Relaxed structures: RuPdGe2

Films of RuPdGe2 with (010) faces were cut to different thicknesses. Each has the bulk's composition, and bare surfaces. Indices refer to the conventional cell of the ordered crystal (Pmn21). The in-plane lattice was held at the bulk's, and all atoms relaxed.

RuPdGe2 (Pmn21), relaxed in r2SCAN (VASP):
{"group": "Pmn2_1", "cell": {"a": 3.233, "b": 5.753, "c": 6.577}, "sites": [["Ge", "2a", 0, 0.4385, 0.0601], ["Ge", "2a", 0, 0.9457, 0.4416], ["Pd", "2a", 0, 0.2529, 0.7006], ["Ru", "2a", 0, 0.7523, 0.7977]]}

RuPdGe2 (Pmn21), relaxed in PBE (GPAW):
{"group": "Pmn2_1", "cell": {"a": 3.25, "b": 5.803, "c": 6.627}, "sites": [["Ge", "2a", 0, 0.4392, 0.06], ["Ge", "2a", 0, 0.9463, 0.442], ["Pd", "2a", 0, 0.2533, 0.6999], ["Ru", "2a", 0, 0.7522, 0.7982]]}

The (010) surface of RuPdGe2 (Pmn21), 5.8 Å film, relaxed in r2SCAN (VASP):
8
Lattice="6.5768 0 0 0 3.2334 0 0 0 18.0909" pbc="T T F"
Ge 2.87 1.617 6.513
Pd 5.166 1.617 7.502
Ru 1.45 0 7.72
Ge 3.668 0 8.762
Ge 0.38 1.617 9.329
Ru 4.738 1.617 10.371
Pd 1.877 0 10.589
Ge 6.158 0 11.577

The (010) surface of RuPdGe2 (Pmn21), 5.8 Å film, relaxed in PBE (GPAW):
8
Lattice="6.6275 0 0 0 3.2498 0 0 0 18.0909" pbc="T T F"
Ge 2.893 1.625 6.494
Pd 5.222 1.625 7.479
Ru 1.448 0 7.704
Ge 3.692 0 8.758
Ge 0.378 1.625 9.333
Ru 4.762 1.625 10.387
Pd 1.908 0 10.612
Ge 6.207 0 11.597

The (010) surface of RuPdGe2 (Pmn21), 11.6 Å film, relaxed in r2SCAN (VASP):
16
Lattice="6.5768 0 0 0 3.2334 0 0 0 23.8912" pbc="T T F"
Ge 2.886 1.617 6.612
Pd 5.217 1.617 7.564
Ru 1.38 0 7.735
Ge 3.681 0 8.729
Ge 0.357 1.617 9.346
Pd 1.972 0 10.536
Ru 4.623 1.617 10.485
Ge 6.191 0 11.588
Ge 2.903 1.617 12.303
Ru 1.335 0 13.406
Pd 5.26 1.617 13.355
Ge 3.646 0 14.545
Ge 0.393 1.617 15.163
Ru 4.668 1.617 16.156
Pd 1.929 0 16.327
Ge 6.174 0 17.28

The (010) surface of RuPdGe2 (Pmn21), 11.6 Å film, relaxed in PBE (GPAW):
16
Lattice="6.6275 0 0 0 3.2498 0 0 0 23.8912" pbc="T T F"
Ge 2.897 1.625 6.553
Pd 5.268 1.625 7.493
Ru 1.388 0 7.701
Ge 3.718 0 8.7
Ge 0.35 1.625 9.317
Pd 1.995 0 10.524
Ru 4.655 1.625 10.471
Ge 6.239 0 11.589
Ge 2.925 1.625 12.302
Ru 1.341 0 13.42
Pd 5.309 1.625 13.367
Ge 3.664 0 14.574
Ge 0.404 1.625 15.191
Ru 4.702 1.625 16.19
Pd 1.954 0 16.398
Ge 6.21 0 17.338

The (010) surface of RuPdGe2 (Pmn21), 17.4 Å film, relaxed in r2SCAN (VASP):
24
Lattice="6.5768 0 0 0 3.2334 0 0 0 29.6916" pbc="T T F"
Ge 2.88 1.617 6.628
Pd 5.208 1.617 7.576
Ru 1.369 0 7.742
Ge 3.676 0 8.752
Ge 0.356 1.617 9.364
Ru 4.615 1.617 10.507
Pd 1.969 0 10.554
Ge 6.187 0 11.597
Ge 2.902 1.617 12.31
Ru 1.342 0 13.423
Pd 5.271 1.617 13.387
Ge 3.686 0 14.534
Ge 0.397 1.617 15.158
Pd 1.983 0 16.304
Ru 4.63 1.617 16.268
Ge 6.191 0 17.381
Ge 2.899 1.617 18.094
Pd 5.257 1.617 19.137
Ru 1.327 0 19.185
Ge 3.644 0 20.327
Ge 0.387 1.617 20.939
Ru 4.658 1.617 21.95
Pd 1.919 0 22.116
Ge 6.169 0 23.063

The (010) surface of RuPdGe2 (Pmn21), 17.4 Å film, relaxed in PBE (GPAW):
24
Lattice="6.6275 0 0 0 3.2498 0 0 0 29.6916" pbc="T T F"
Ge 2.894 1.625 6.55
Pd 5.256 1.625 7.484
Ru 1.383 0 7.69
Ge 3.711 0 8.705
Ge 0.345 1.625 9.314
Pd 1.99 0 10.521
Ru 4.647 1.625 10.472
Ge 6.236 0 11.573
Ge 2.924 1.625 12.285
Ru 1.35 0 13.413
Pd 5.317 1.625 13.374
Ge 3.711 0 14.533
Ge 0.398 1.625 15.158
Pd 2.003 0 16.318
Ru 4.664 1.625 16.279
Ge 6.238 0 17.406
Ge 2.923 1.625 18.118
Ru 1.333 0 19.22
Pd 5.304 1.625 19.17
Ge 3.659 0 20.378
Ge 0.398 1.625 20.986
Ru 4.697 1.625 22.002
Pd 1.943 0 22.207
Ge 6.207 0 23.142
